Crystal record: Pt2NiAgAl6 (P3m1)

The starting structure is that of Pt2Al3 (P-3m1), with 1/4 of the Pt replaced by Ni and 1/4 of the Pt replaced by Ag in one ordered arrangement.

How was it computed?
Our DFT code relaxed the cell in r2SCAN, with our DFT code's soft PAW datasets, plane waves to 500 eV, Gaussian smearing of 0.1 eV. A copy was also relaxed with PBEsol (our DFT code) and the machine-learned potential PET-OMat-S.

Computing times, on virtual CPUs of a shared Intel Xeon server
Method | k-points | One run
r2SCAN (our DFT code) | 9×9×3 | 83 s on 1 CPU
r2SCAN (VASP) | 9×9×3 | not given
PBEsol (our DFT code) | 9×9×3 | 49 s on 1 CPU
r2SCAN (our DFT code, second run) | 9×9×3 | 64 s on 1 CPU
HSE06 (our DFT code) | 9×9×3 | 2.4 min on 6 CPUs
PET-OMat-S | n/a | under 1 s on 1 CPU
One run is the wall time to compute the 10-atom cell from scratch, at fixed geometry with those k-points, plus any analysis of its bands, orbitals and charges, which differs between methods.

The properties listed below are for a state with no moment on Ni. The density of states is a broadened average over interpolated bands, and can be 20% or more from the value at the Fermi level itself.

Where are the atoms?
The crystal is trigonal (P3m1). Its primitive cell in extended XYZ format, in Å:
10
Lattice="4.1963 0 0 -2.0981 3.6341 0 0 0 10.2918" pbc="T T T"
Al 0 2.423 0.056
Al 2.098 1.211 3.362
Al 0 0 1.933
Al 0 2.423 4.756
Al 2.098 1.211 8.543
Al 0 0 6.966
Ni 0 0 4.387
Ag 2.098 1.211 5.953
Pt 2.098 1.211 0.899
Pt 0 0 9.459

What does the calculation predict?
Property | Method and value
Formation energy (eV/atom) | r2SCAN gives −0.696, PBEsol gives −0.658, PET-OMat-S gives −0.650
Volume per atom (Å³) | r2SCAN gives 15.69, PBEsol gives 15.61, PET-OMat-S gives 16.03
Bulk modulus (GPa) | PBEsol gives 141, PET-OMat-S gives 127
Density of states at E_F (states/eV per atom) | r2SCAN gives 0.19, PBEsol gives 0.20
Shear modulus (GPa) | PBEsol gives 76, PET-OMat-S gives 65
Debye temperature from elasticity (K) | PBEsol gives 418, PET-OMat-S gives 389

It has no band gap in r2SCAN. It has none in HSE06 either.

What is known of its stability?
At 0 K, PBEsol finds no imaginary vibration at the zone centre.